Sr2MgAu (R3m)

Sr2MgAu was built from Sr2MgZn (R3m) by replacing Zn by Au.

Structure relaxed by r2SCAN in our DFT code. Relaxed separately: the hybrid HSE06 (our DFT code).

Computing times, on virtual CPUs of a shared AMD EPYC server
Method | k-points | One run
r2SCAN (our DFT code) | 9×9×9 | 68 s on 1 CPU
r2SCAN+SOC (our DFT code) | 9×9×9 | 90 s on 2 CPUs
MS-B86bl (VASP) | 9×9×9 | not given
HSE06 (our DFT code) | 7×7×7 | 47 s on 4 CPUs
One run is the wall time to compute the 4-atom cell from scratch, at fixed geometry with those k-points, plus any analysis of its bands, orbitals and charges, which differs between methods.

The plasma energy is the unscreened one, from the bands' slopes on the Fermi surface, which was sampled on a fine grid of its own, and not on the k-mesh. It is not the plasmon's energy, which is shifted by transitions between bands. Among metals that have been measured, Drude fits to optical data mostly come within 10% of such values for simple and noble metals. They are up to about 40% lower for transition metals and their compounds, and lower still for strongly correlated ones. The mean over directions is a root mean square. Spin-orbit coupling can matter with Au: in tests on metals with 5d elements, it lowered the plasma energy by 5% typically and 17% at most. The resistivity is only the part that phonons cause in a perfect, ordered crystal, by the Boltzmann equation with harmonic phonons and no thermal expansion. In tests, half of 74 compounds measured 1.1 to 2 times r2SCAN's value, or 1.2 to 2.1 times PBEsol's, in part from their defects. A quarter measured more, carbides often several times as much, and a few about a third less than was computed. Spin-orbit coupling is left out, and can matter with Au: in tests with Ta, W, Re, Ir and Pt, leaving it out put the resistivity 4 to 36% low. The mean over directions is the inverse of the mean conductivity, and is near a polycrystal's value. HSE06 tends to make a metal's bands too wide and its moments too large, so a GGA is often nearer to measurement.

The crystal is trigonal (R3m). Its primitive cell in extended XYZ format, in Å:
4
Lattice="-2.3291 4.0342 0 2.3291 4.0342 0 -2.3291 -1.3447 -7.97" pbc="T T T"
Mg 0 5.379 -2.182
Au 0 2.689 -2.195
Sr -2.329 4.034 -0.035
Sr -2.329 4.034 -4.343

Property | Method and value
Formation energy (eV/atom) | r2SCAN gives −0.415, HSE06 gives −0.378
Volume per atom (Å³) | r2SCAN gives 37.44, HSE06 gives 38.00
Resistivity from phonons at 300 K (mean over directions), in μΩ cm | r2SCAN gives 22.3
Drude plasma energy (mean over directions), in eV | r2SCAN gives 4.04

It has no band gap in r2SCAN. It has none in HSE06 either. LDA in the program VASP disagrees on the volume per atom, giving 34.35 Å³. Local-orbital PBEsol in the program CP2K has no result, as it failed a test of convergence.

At 0 K, r2SCAN finds no imaginary vibration in a supercell of 256 atoms.